Relaxed structures: Ti3IrCo2

In Ti3IrCo2, one Co atom in 8 was replaced by Mn, Pd or Pt. All runs used one cell of 24 atoms, in which the atoms and the lattice relaxed.

Ti3IrCo2 (P4/mmm), spin-polarized, relaxed in r2SCAN (doubtful):
{"group": "P4/mmm", "cell": {"a": 3.017, "c": 9.145}, "sites": [["Co", "2h", 0.5, 0.5, 0.1649], ["Ir", "1d", 0.5, 0.5, 0.5], ["Ti", "1a", 0, 0, 0], ["Ti", "2g", 0, 0, 0.3221]]}

Mn substituting for Co in Ti3IrCo2 (P4/mmm), 1 in 8, spin-polarized, relaxed in PBEsol:
{"group": "I4mm", "cell": {"a": 5.916, "c": 18.304}, "sites": [["Co", "2a", 0, 0, 0.1692], ["Co", "2a", 0, 0, 0.6675], ["Co", "2a", 0, 0, 0.8317], ["Co", "4b", 0, 0.5, 0.168], ["Co", "4b", 0, 0.5, 0.3314], ["Ir", "2a", 0, 0, 0.0006], ["Ir", "2a", 0, 0, 0.4998], ["Ir", "4b", 0, 0.5, 0.0001], ["Mn", "2a", 0, 0, 0.3324], ["Ti", "8c", 0.249, 0.249, 0.2504], ["Ti", "8c", 0.2491, 0.2491, 0.4094], ["Ti", "8c", 0.2499, 0.2499, 0.5901]]}

Mn substituting for Co in Ti3IrCo2 (P4/mmm), 1 in 8, spin-polarized, relaxed in r2SCAN (doubtful):
{"group": "I4mm", "cell": {"a": 6.016, "c": 18.333}, "sites": [["Co", "2a", 0, 0, 0.1679], ["Co", "2a", 0, 0, 0.6667], ["Co", "2a", 0, 0, 0.8331], ["Co", "4b", 0, 0.5, 0.1672], ["Co", "4b", 0, 0.5, 0.3326], ["Ir", "2a", 0, 0, 0.0002], ["Ir", "2a", 0, 0, 0.5004], ["Ir", "4b", 0, 0.5, 0.4999], ["Mn", "2a", 0, 0, 0.3336], ["Ti", "8c", 0.2479, 0.2479, 0.2507], ["Ti", "8c", 0.2483, 0.2483, 0.4104], ["Ti", "8c", 0.2498, 0.2498, 0.0886]]}

Pd substituting for Co in Ti3IrCo2 (P4/mmm), 1 in 8, spin-polarized, relaxed in PBEsol (doubtful):
{"group": "I4mm", "cell": {"a": 5.849, "c": 19.033}, "sites": [["Co", "2a", 0, 0, 0.1718], ["Co", "2a", 0, 0, 0.6562], ["Co", "2a", 0, 0, 0.8442], ["Co", "4b", 0, 0.5, 0.17], ["Co", "4b", 0, 0.5, 0.3301], ["Ir", "2a", 0, 0, 0.5041], ["Ir", "2a", 0, 0, 0.9989], ["Ir", "4b", 0, 0.5, 0.0014], ["Pd", "2a", 0, 0, 0.3216], ["Ti", "8c", 0.2371, 0.2371, 0.7476], ["Ti", "8c", 0.2469, 0.2469, 0.0902], ["Ti", "8c", 0.2484, 0.2484, 0.4123]]}

Pd substituting for Co in Ti3IrCo2 (P4/mmm), 1 in 8, spin-polarized, relaxed in r2SCAN (doubtful):
{"group": "I4mm", "cell": {"a": 6.059, "c": 18.418}, "sites": [["Co", "2a", 0, 0, 0.1673], ["Co", "2a", 0, 0, 0.6665], ["Co", "2a", 0, 0, 0.8321], ["Co", "4b", 0, 0.5, 0.1674], ["Co", "4b", 0, 0.5, 0.3327], ["Ir", "2a", 0, 0, 0.0002], ["Ir", "2a", 0, 0, 0.5015], ["Ir", "4b", 0, 0.5, 0.0006], ["Pd", "2a", 0, 0, 0.3304], ["Ti", "8c", 0.2447, 0.2447, 0.7482], ["Ti", "8c", 0.2463, 0.2463, 0.913], ["Ti", "8c", 0.2497, 0.2497, 0.0889]]}

Pt substituting for Co in Ti3IrCo2 (P4/mmm), 1 in 8, spin-polarized, relaxed in PBEsol (doubtful):
{"group": "I4mm", "cell": {"a": 5.832, "c": 19.168}, "sites": [["Co", "2a", 0, 0, 0.1734], ["Co", "2a", 0, 0, 0.657], ["Co", "2a", 0, 0, 0.844], ["Co", "4b", 0, 0.5, 0.1701], ["Co", "4b", 0, 0.5, 0.3289], ["Ir", "2a", 0, 0, 0.5057], ["Ir", "2a", 0, 0, 0.998], ["Ir", "4b", 0, 0.5, 0.0014], ["Pt", "2a", 0, 0, 0.3219], ["Ti", "8c", 0.2371, 0.2371, 0.7471], ["Ti", "8c", 0.2459, 0.2459, 0.0901], ["Ti", "8c", 0.2478, 0.2478, 0.4126]]}

Pt substituting for Co in Ti3IrCo2 (P4/mmm), 1 in 8, spin-polarized, relaxed in r2SCAN (doubtful):
{"group": "I4mm", "cell": {"a": 6.074, "c": 18.349}, "sites": [["Co", "2a", 0, 0, 0.1673], ["Co", "2a", 0, 0, 0.6669], ["Co", "2a", 0, 0, 0.8312], ["Co", "4b", 0, 0.5, 0.1676], ["Co", "4b", 0, 0.5, 0.332], ["Ir", "2a", 0, 0, 0.0008], ["Ir", "2a", 0, 0, 0.5011], ["Ir", "4b", 0, 0.5, 0.0002], ["Pt", "2a", 0, 0, 0.332], ["Ti", "8c", 0.2448, 0.2448, 0.7482], ["Ti", "8c", 0.2448, 0.2448, 0.9132], ["Ti", "8c", 0.2498, 0.2498, 0.0888]]}

Pt substituting for Co in Ti3IrCo2 (P4/mmm), 1 in 8, spin-polarized, relaxed in HSE06 (doubtful):
{"group": "I4mm", "cell": {"a": 6.067, "c": 18.494}, "sites": [["Co", "2a", 0, 0, 0.1661], ["Co", "2a", 0, 0, 0.6674], ["Co", "2a", 0, 0, 0.8292], ["Co", "4b", 0, 0.5, 0.1679], ["Co", "4b", 0, 0.5, 0.3314], ["Ir", "2a", 0, 0, 0.0012], ["Ir", "2a", 0, 0, 0.5009], ["Ir", "4b", 0, 0.5, 0.0003], ["Pt", "2a", 0, 0, 0.3343], ["Ti", "8c", 0.2438, 0.2438, 0.9132], ["Ti", "8c", 0.245, 0.245, 0.7487], ["Ti", "8c", 0.2495, 0.2495, 0.5885]]}
